Computed properties of Pd3Au3Ag3InSn5 (R3)

Pd3Au3Ag3InSn5 was derived from PdAuAgSn2 (P3m1; itself made from Pd2AuSn2 by substitution) by replacing 16.7% of the Sn by In in an ordered pattern.

We optimised the atoms and lattice with plane-wave r2SCAN, keeping the symmetry. For comparison we relaxed it with the hybrid HSE06, PBEsol and the machine-learned potential PET-OMat-S.

Computing times, on virtual CPUs of a shared AMD EPYC server
Method | k-points | One run
r2SCAN | 5×5×5 | 2.8 min on 1 CPU
PBEsol | 5×5×5 | 1.8 min on 1 CPU
r2SCAN+SOC | 5×5×5 | 2.8 min on 6 CPUs
HSE06 | 5×5×5 | 95 s on 12 CPUs
HISS | 5×5×5 | 1.7 min on 12 CPUs
PET-OMat-S | n/a | under 1 s on 1 CPU
PBEsol+DMFT (w2dynamics) | 6×6×6 | not given
One run is the wall time to compute the 15-atom cell from scratch, at fixed geometry with those k-points, plus any analysis of its bands, orbitals and charges, which differs between methods. DMFT's k-points and times are for primitive cells, which can have fewer atoms, and one run covers its bands and all the iterations of its loop.

A machine-learned potential finds that this structure, once disturbed, distorts and gains at least 33 meV per atom. HSE06 tends to make a metal's bands too wide and its moments too large, so a GGA is often nearer to measurement. The density of states is a broadened average over interpolated bands, and can be 20% or more from the value at the Fermi level itself.

data_Pd3Au3Ag3InSn5
_symmetry_space_group_name_H-M 'R3'
_symmetry_Int_Tables_number 146
_cell_length_a 7.837
_cell_length_b 7.837
_cell_length_c 17.358
_cell_angle_alpha 90
_cell_angle_beta 90
_cell_angle_gamma 120
loop_
_atom_site_label
_atom_site_fract_x
_atom_site_fract_y
_atom_site_fract_z
Pd1 0.0014 0.6656 0.1709
Ag1 0 0 0.2652
Ag2 0 0 0.6007
Ag3 0 0 0.9347
In1 0 0 0.0917
Sn1 0 0 0.4239
Sn2 0 0 0.7587
Sn3 0.3326 0.0008 0.2116
Au1 0.3301 0.3307 0.0092

Property | r2SCAN | HSE06 | PBEsol | PET-OMat-S
Formation energy (eV/atom) | −0.139 | −0.217 | −0.192 | −0.174
Volume per atom (Å³) | 20.52 | 20.57 | 20.00 | 21.14
Density of states within 0.4 eV of E_F (states/eV per atom) | 0.28 | 0.23 | 0.29 | n/a

It has no band gap in r2SCAN. It has none in HSE06 or HISS either. Dynamical mean-field theory (PBEsol+DMFT in w2dynamics; U = 5.1 eV and J = 0.7 eV on Pd d) describes the paramagnet at 600 K. Such results depend on U and J. The paramagnet is a Fermi liquid. It has a mass enhancement of 1.0 and no large unscreened d moment.

At 0 K, PET-OMat-S finds it unstable, with imaginary vibration at the zone centre (down to 27i cm⁻¹).